Crystal record: Mn3CuF8 (P2/m)

This crystal was built from Mn3NiF8 (P2/m; itself made from MnF2 by substitution) by replacing Ni by Cu.

How was it computed?
The geometry is from PBEsol (Quantum ESPRESSO, 45 Ry cutoff) under symmetry constraints. Single-point runs followed with PBE+U (VASP; U = 3.9 eV on Mn d, U = 4.3 eV on Fe d, U = 6.2 eV on Ni d, U = 4 eV on Cu d). Values from the machine-learned potential SevenNet-l3i5 follow a separate relaxation.

Computing times, on virtual CPUs of a shared server
Method | k-points | One run
PBEsol (Quantum ESPRESSO) | 5×8×3 | 12 min on 8 CPUs
PBE+U (VASP) | 5×8×3 | not given
SevenNet-l3i5 | n/a | under 1 s on 1 CPU
One run is the wall time to compute the 12-atom cell from scratch, at fixed geometry with those k-points, plus any analysis of its bands, orbitals and charges, which differs between methods.

A machine-learned potential finds that this structure, once disturbed, distorts and gains at least 6 meV per atom. The formation energy's elemental references include antiferromagnetic fcc Mn. Bulk Mn3CuF8 was computed with one antiparallel order, which can lower its symmetry. At its relaxed geometry under PBEsol, the parallel order ends about 20 meV per magnetic atom higher, and no other order was tried.

Where are the atoms?
Monoclinic, P2/m (No. 10), with a = 4.776 Å, b = 3.250 Å, c = 9.504 Å, β = 90.1°
F 2m (0.313, 0, 0.350), 2n (0.207, 1/2, 0.101), 2m (0.707, 0, 0.150), 2n (0.198, 1/2, 0.603)
Mn 2n (0.504, 1/2, 0.243), 1c (0, 0, 1/2)
Cu 1a (0, 0, 0)

What does the calculation predict?
Property | Method and value
Band gap (eV) | PBEsol gives 0.00, PBE+U gives 0.20
Formation energy (eV/atom) | PBEsol gives −2.102
Spin moment per atom (μB) | PBEsol gives 0.33, PBE+U gives 0.33
Volume per atom (Å³) | PBEsol gives 12.29, SevenNet-l3i5 gives 13.13

It has no band gap in PBEsol. mBJ in the program VASP has no result, as it failed a test of convergence.

What is known of its stability?
At 0 K, SevenNet-l3i5 finds it unstable, with imaginary vibration at the zone centre (down to 115i cm⁻¹).